Relaxed structures: Cs3Sb

Hydrostatic pressure was applied to Cs3Sb. The atoms and the lattice relaxed at each pressure.

Cs3Sb (Fm-3m), at 0.5 GPa, relaxed in PBEsol (VASP):
{"group": "Fm-3m", "cell": {"a": 8.929}, "sites": [["Cs", "4b", 0, 0, 0.5], ["Cs", "8c", 0.25, 0.25, 0.25], ["Sb", "4a", 0, 0, 0]]}

Cs3Sb (Fm-3m), at 1 GPa, relaxed in PBEsol (VASP):
{"group": "Fm-3m", "cell": {"a": 8.833}, "sites": [["Cs", "4b", 0, 0, 0.5], ["Cs", "8c", 0.25, 0.25, 0.25], ["Sb", "4a", 0, 0, 0]]}

Cs3Sb (Fm-3m), at 1.5 GPa, relaxed in PBEsol (VASP):
{"group": "Fm-3m", "cell": {"a": 8.749}, "sites": [["Cs", "4b", 0, 0, 0.5], ["Cs", "8c", 0.25, 0.25, 0.25], ["Sb", "4a", 0, 0, 0]]}

Cs3Sb (Fm-3m), at 2 GPa, relaxed in PBEsol (VASP):
{"group": "Fm-3m", "cell": {"a": 8.677}, "sites": [["Cs", "4b", 0, 0, 0.5], ["Cs", "8c", 0.25, 0.25, 0.25], ["Sb", "4a", 0, 0, 0]]}
